Relaxed structures: InGaPAs

In InGaPAs, one P atom in 8 (next to 2 Ga and 2 In) was replaced by N or S. All runs used one cell of 32 atoms, in which the atoms and the lattice relaxed.

InGaPAs (Pmm2), relaxed in r2SCAN:
{"group": "Pmm2", "cell": {"a": 4.066, "b": 4.081, "c": 11.645}, "sites": [["As", "1b", 0, 0.5, 0.1009], ["As", "1c", 0.5, 0, 0.379], ["Ga", "1a", 0, 0, 0.9824], ["Ga", "1d", 0.5, 0.5, 0.7594], ["In", "1a", 0, 0, 0.518], ["In", "1d", 0.5, 0.5, 0.2408], ["P", "1b", 0, 0.5, 0.6488], ["P", "1c", 0.5, 0, 0.8707]]}

InGaPAs (Pmm2), relaxed in r2SCAN+D3(BJ):
{"group": "Pmm2", "cell": {"a": 4.047, "b": 4.061, "c": 11.592}, "sites": [["As", "1b", 0, 0.5, 0.1007], ["As", "1c", 0.5, 0, 0.379], ["Ga", "1a", 0, 0, 0.9823], ["Ga", "1d", 0.5, 0.5, 0.7595], ["In", "1a", 0, 0, 0.5181], ["In", "1d", 0.5, 0.5, 0.2407], ["P", "1b", 0, 0.5, 0.649], ["P", "1c", 0.5, 0, 0.8706]]}

N substituting for P (next to 2 Ga and 2 In) in InGaPAs (Pmm2), 1 in 8, relaxed in r2SCAN:
{"group": "Fmm2", "cell": {"a": 8.097, "b": 16.074, "c": 23.016}, "sites": [["As", "4a", 0, 0, 0.1988], ["As", "4a", 0, 0, 0.7003], ["As", "8c", 0, 0.2485, 0.7003], ["As", "16e", 0.2459, 0.1217, 0.0579], ["Ga", "8b", 0.25, 0.25, 0.2616], ["Ga", "8c", 0, 0.1085, 0.877], ["Ga", "8c", 0, 0.1265, 0.3709], ["Ga", "8d", 0.247, 0, 0.259], ["In", "8b", 0.25, 0.25, 0.491], ["In", "8c", 0, 0.1221, 0.6271], ["In", "8c", 0, 0.1265, 0.1293], ["In", "8d", 0.2241, 0, 0.9826], ["N", "4a", 0, 0, 0.9238], ["P", "4a", 0, 0, 0.4264], ["P", "8c", 0, 0.244, 0.9255], ["P", "16e", 0.2471, 0.1224, 0.8176]]}

N substituting for P (next to 2 Ga and 2 In) in InGaPAs (Pmm2), 1 in 8, relaxed in PBEsol:
{"group": "Fmm2", "cell": {"a": 8.083, "b": 16.014, "c": 22.943}, "sites": [["As", "4a", 0, 0, 0.1988], ["As", "4a", 0, 0, 0.7005], ["As", "8c", 0, 0.2483, 0.7003], ["As", "16e", 0.2458, 0.1214, 0.0579], ["Ga", "8b", 0.25, 0.25, 0.2617], ["Ga", "8c", 0, 0.1084, 0.877], ["Ga", "8c", 0, 0.1266, 0.3711], ["Ga", "8d", 0.2468, 0, 0.2592], ["In", "8b", 0.25, 0.25, 0.4908], ["In", "8c", 0, 0.122, 0.6269], ["In", "8c", 0, 0.1268, 0.1292], ["In", "8d", 0.2237, 0, 0.9822], ["N", "4a", 0, 0, 0.9238], ["P", "4a", 0, 0, 0.4265], ["P", "8c", 0, 0.2439, 0.9255], ["P", "16e", 0.2469, 0.1225, 0.8178]]}

N substituting for P (next to 2 Ga and 2 In) in InGaPAs (Pmm2), 1 in 8, relaxed in r2SCAN+D3(BJ):
{"group": "Fmm2", "cell": {"a": 8.059, "b": 15.996, "c": 22.912}, "sites": [["As", "4a", 0, 0, 0.1989], ["As", "4a", 0, 0, 0.7005], ["As", "8c", 0, 0.2484, 0.7004], ["As", "16e", 0.2459, 0.1216, 0.0579], ["Ga", "8b", 0.25, 0.25, 0.2617], ["Ga", "8c", 0, 0.1085, 0.8769], ["Ga", "8c", 0, 0.1266, 0.371], ["Ga", "8d", 0.247, 0, 0.2591], ["In", "8b", 0.25, 0.25, 0.491], ["In", "8c", 0, 0.1221, 0.6271], ["In", "8c", 0, 0.1267, 0.1293], ["In", "8d", 0.224, 0, 0.9825], ["N", "4a", 0, 0, 0.9237], ["P", "4a", 0, 0, 0.4264], ["P", "8c", 0, 0.2439, 0.9254], ["P", "16e", 0.247, 0.1224, 0.8176]]}

S substituting for P (next to 2 Ga and 2 In) in InGaPAs (Pmm2), 1 in 8, relaxed in r2SCAN:
{"group": "Fmm2", "cell": {"a": 8.184, "b": 16.406, "c": 23.247}, "sites": [["As", "4a", 0, 0, 0.2004], ["As", "4a", 0, 0, 0.699], ["As", "8c", 0, 0.25, 0.1999], ["As", "16e", 0.2483, 0.1256, 0.0603], ["Ga", "8b", 0.25, 0.25, 0.259], ["Ga", "8c", 0, 0.1254, 0.3702], ["Ga", "8c", 0, 0.1302, 0.8685], ["Ga", "8d", 0.2486, 0, 0.7589], ["In", "8b", 0.25, 0.25, 0.4907], ["In", "8c", 0, 0.1246, 0.1307], ["In", "8c", 0, 0.1254, 0.6296], ["In", "8d", 0.2431, 0, 0.4926], ["P", "4a", 0, 0, 0.4242], ["P", "8c", 0, 0.249, 0.4257], ["P", "16e", 0.2498, 0.1248, 0.3147], ["S", "4a", 0, 0, 0.9248]]}

S substituting for P (next to 2 Ga and 2 In) in InGaPAs (Pmm2), 1 in 8, relaxed in PBEsol:
{"group": "Fmm2", "cell": {"a": 8.167, "b": 16.345, "c": 23.152}, "sites": [["As", "4a", 0, 0, 0.2996], ["As", "4a", 0, 0, 0.801], ["As", "8c", 0, 0.2499, 0.8001], ["As", "16e", 0.2481, 0.1257, 0.4397], ["Ga", "8b", 0.25, 0.25, 0.2408], ["Ga", "8c", 0, 0.1255, 0.1298], ["Ga", "8c", 0, 0.1298, 0.6314], ["Ga", "8d", 0.2485, 0, 0.741], ["In", "8b", 0.25, 0.25, 0.0094], ["In", "8c", 0, 0.1246, 0.3693], ["In", "8c", 0, 0.1254, 0.8706], ["In", "8d", 0.2432, 0, 0.0076], ["P", "4a", 0, 0, 0.0759], ["P", "8c", 0, 0.249, 0.0743], ["P", "16e", 0.2497, 0.1247, 0.1852], ["S", "4a", 0, 0, 0.5752]]}

S substituting for P (next to 2 Ga and 2 In) in InGaPAs (Pmm2), 1 in 8, relaxed in r2SCAN+D3(BJ):
{"group": "Fmm2", "cell": {"a": 8.146, "b": 16.341, "c": 23.091}, "sites": [["As", "4a", 0, 0, 0.2006], ["As", "4a", 0, 0, 0.6991], ["As", "8c", 0, 0.25, 0.7], ["As", "16e", 0.2481, 0.1256, 0.0603], ["Ga", "8b", 0.25, 0.25, 0.2593], ["Ga", "8c", 0, 0.1254, 0.3701], ["Ga", "8c", 0, 0.1302, 0.8685], ["Ga", "8d", 0.2485, 0, 0.7592], ["In", "8b", 0.25, 0.25, 0.4906], ["In", "8c", 0, 0.1245, 0.1309], ["In", "8c", 0, 0.1253, 0.6296], ["In", "8d", 0.2431, 0, 0.4924], ["P", "4a", 0, 0, 0.4239], ["P", "8c", 0, 0.2489, 0.4255], ["P", "16e", 0.2498, 0.1248, 0.3147], ["S", "4a", 0, 0, 0.9245]]}
